Relaxed structures: W3MoS8

One point defect at a time was put into W3MoS8: S vacancy (site 2 of 4); Mo-on-W antisite (site 2 of 2). The perfect cell has 48 atoms. Its lattice was held, and the atoms relaxed.

A neutral S vacancy (site 2 of 4) in W3MoS8 (P-6m2), 48-atom cell, relaxed in r2SCAN+D3(BJ):
{"group": "P3m1", "cell": {"a": 6.335, "c": 24.79}, "sites": [["Mo", "1a", 0, 0, 0.9999], ["Mo", "3d", 0, 0.5, 0], ["S", "1a", 0, 0, 0.1869], ["S", "1a", 0, 0, 0.3128], ["S", "1a", 0, 0, 0.8133], ["S", "1c", "2/3", "1/3", 0.0626], ["S", "1c", "2/3", "1/3", 0.4376], ["S", "1c", "2/3", "1/3", 0.5635], ["S", "1c", "2/3", "1/3", 0.9372], ["S", "3d", 0, 0.5, 0.1869], ["S", "3d", 0.0057, 0.5028, 0.812], ["S", "3d", 0.1664, 0.3328, 0.5635], ["S", "3d", 0.1667, 0.3333, 0.0626], ["S", "3d", 0.1667, 0.3334, 0.9372], ["S", "3d", 0.1668, 0.3335, 0.4376], ["S", "3d", 0.5, 0, 0.3128], ["S", "3d", 0.5008, 0.0017, 0.687], ["W", "1a", 0, 0, 0.5004], ["W", "1c", "2/3", "1/3", 0.2499], ["W", "1c", "2/3", "1/3", 0.7496], ["W", "3d", 0.1623, 0.3246, 0.7497], ["W", "3d", 0.1667, 0.3333, 0.2499], ["W", "3d", 0.5, 0, 0.5006]]}

A neutral S vacancy (site 2 of 4) in W3MoS8 (P-6m2), 48-atom cell, relaxed in rVV10:
{"group": "P3m1", "cell": {"a": 6.428, "c": 24.942}, "sites": [["Mo", "1a", 0, 0, 0.9999], ["Mo", "3d", 0, 0.5, 0.9999], ["S", "1a", 0, 0, 0.1864], ["S", "1a", 0, 0, 0.3135], ["S", "1a", 0, 0, 0.8138], ["S", "1c", "2/3", "1/3", 0.0631], ["S", "1c", "2/3", "1/3", 0.4372], ["S", "1c", "2/3", "1/3", 0.5642], ["S", "1c", "2/3", "1/3", 0.9366], ["S", "3d", 0, 0.5, 0.1864], ["S", "3d", 0.0054, 0.5027, 0.8124], ["S", "3d", 0.1664, 0.3328, 0.5642], ["S", "3d", 0.1667, 0.3333, 0.0631], ["S", "3d", 0.1667, 0.3334, 0.9366], ["S", "3d", 0.1668, 0.3335, 0.4371], ["S", "3d", 0.5, 0, 0.3135], ["S", "3d", 0.5008, 0.0015, 0.6862], ["W", "1a", 0, 0, 0.5006], ["W", "1c", "2/3", "1/3", 0.25], ["W", "1c", "2/3", "1/3", 0.7493], ["W", "3d", 0, 0.5, 0.5007], ["W", "3d", 0.162, 0.3241, 0.7495], ["W", "3d", "1/6", 0.3333, 0.25]]}

A neutral Mo-on-W antisite (site 2 of 2) in W3MoS8 (P-6m2), 48-atom cell, relaxed in r2SCAN+D3(BJ):
{"group": "P-6m2", "cell": {"a": 6.335, "c": 24.79}, "sites": [["Mo", "1a", 0, 0, 0], ["Mo", "1b", 0, 0, 0.5], ["Mo", "3j", 0, 0.5, 0], ["S", "2g", 0, 0, 0.1868], ["S", "2g", 0, 0, 0.3127], ["S", "2i", "2/3", "1/3", 0.0627], ["S", "2i", "2/3", "1/3", 0.4372], ["S", "6n", 0, 0.5, 0.3127], ["S", "6n", 0.1667, 0.3333, 0.0627], ["S", "6n", 0.1669, 0.3338, 0.4371], ["S", "6n", 0.5, 0, 0.1868], ["W", "2i", "2/3", "1/3", 0.2497], ["W", "3k", 0.0012, 0.5006, 0.5], ["W", "6n", 0.1667, 0.3333, 0.2497]]}

A neutral Mo-on-W antisite (site 2 of 2) in W3MoS8 (P-6m2), 48-atom cell, relaxed in rVV10:
{"group": "P-6m2", "cell": {"a": 6.428, "c": 24.942}, "sites": [["Mo", "1a", 0, 0, 0], ["Mo", "1b", 0, 0, 0.5], ["Mo", "3j", 0, 0.5, 0], ["S", "2g", 0, 0, 0.1862], ["S", "2g", 0, 0, 0.3133], ["S", "2i", "2/3", "1/3", 0.0632], ["S", "2i", "2/3", "1/3", 0.4366], ["S", "6n", 0, 0.5, 0.3133], ["S", "6n", 0.1667, 0.3333, 0.0632], ["S", "6n", 0.1669, 0.3337, 0.4365], ["S", "6n", 0.5, 0, 0.1862], ["W", "2i", "2/3", "1/3", 0.2498], ["W", "3k", 0.0013, 0.5006, 0.5], ["W", "6n", 0.1667, 0.3333, 0.2498]]}
